Relaxed structures: PdZnAl4

In strained PdZnAl4, one Zn atom in 4 was replaced by Mg, Ga or In. All runs used one cell of 24 atoms, in which the atoms and the lattice normal to the strained plane relaxed.

PdZnAl4 (I222), under -1.2% of biaxial strain in the (100) plane, relaxed in PBE (GPAW):
{"group": "I222", "cell": {"a": 4.961, "b": 6.162, "c": 6.297}, "sites": [["Al", "8k", 0.2489, 0.3493, 0.8458], ["Pd", "2b", 0, 0.5, 0.5], ["Zn", "2a", 0, 0, 0]]}

Mg substituting for Zn in PdZnAl4 (I222), under -1.2% of biaxial strain in the (100) plane, 1 in 4, relaxed in PBE (GPAW):
{"group": "F222", "cell": {"a": 9.921, "b": 12.324, "c": 12.747}, "sites": [["Al", "16k", 0.1249, 0.174, 0.4215], ["Al", "16k", 0.1255, 0.0769, 0.6702], ["Al", "16k", 0.1302, 0.1801, 0.9215], ["Al", "16k", 0.1317, 0.0744, 0.1779], ["Mg", "4a", 0, 0, 0], ["Pd", "8e", 0.2489, 0, 0], ["Pd", "8j", 0.0003, 0.25, 0.25], ["Zn", "4b", 0, 0, 0.5], ["Zn", "4c", 0.25, 0.25, 0.25], ["Zn", "4d", 0.25, 0.25, 0.75]]}

Ga substituting for Zn in PdZnAl4 (I222), under -1.2% of biaxial strain in the (100) plane, 1 in 4, relaxed in PBE (GPAW):
{"group": "F222", "cell": {"a": 9.921, "b": 12.324, "c": 12.628}, "sites": [["Al", "16k", 0.1246, 0.1739, 0.4224], ["Al", "16k", 0.1255, 0.0759, 0.6719], ["Al", "16k", 0.1259, 0.178, 0.9224], ["Al", "16k", 0.1271, 0.0756, 0.1762], ["Ga", "4a", 0, 0, 0], ["Pd", "8e", 0.2485, 0, 0], ["Pd", "8j", 0, 0.25, 0.25], ["Zn", "4b", 0, 0, 0.5], ["Zn", "4c", 0.25, 0.25, 0.25], ["Zn", "4d", 0.25, 0.25, 0.75]]}

In substituting for Zn in PdZnAl4 (I222), under -1.2% of biaxial strain in the (100) plane, 1 in 4, relaxed in PBE (GPAW):
{"group": "F222", "cell": {"a": 9.921, "b": 12.324, "c": 12.801}, "sites": [["Al", "16k", 0.1235, 0.1757, 0.4217], ["Al", "16k", 0.1241, 0.0762, 0.6719], ["Al", "16k", 0.1311, 0.1825, 0.9202], ["Al", "16k", 0.1332, 0.076, 0.1797], ["In", "4a", 0, 0, 0], ["Pd", "8e", 0.244, 0, 0.5], ["Pd", "8j", 0.0002, 0.25, 0.25], ["Zn", "4b", 0, 0, 0.5], ["Zn", "4c", 0.25, 0.25, 0.25], ["Zn", "4d", 0.25, 0.25, 0.75]]}
